Relaxed structures: Ni2Cu2InGa

In Ni2Cu2InGa, every Ni atom was replaced by Co or Pd. Each began in the structure of Ni2Cu2InGa, and the atoms and the lattice relaxed within its symmetry.

Pd2Cu2InGa (P-6m2), held on the lattice of Ni2Cu2InGa, relaxed in PBE (Quantum ESPRESSO):
{"group": "P-6m2", "cell": {"a": 4.232, "c": 5.25}, "sites": [["Cu", "1a", 0, 0, 0], ["Cu", "1d", "1/3", "2/3", 0.5], ["Ga", "1b", 0, 0, 0.5], ["In", "1c", "1/3", "2/3", 0], ["Pd", "2i", "2/3", "1/3", 0.2538]]}
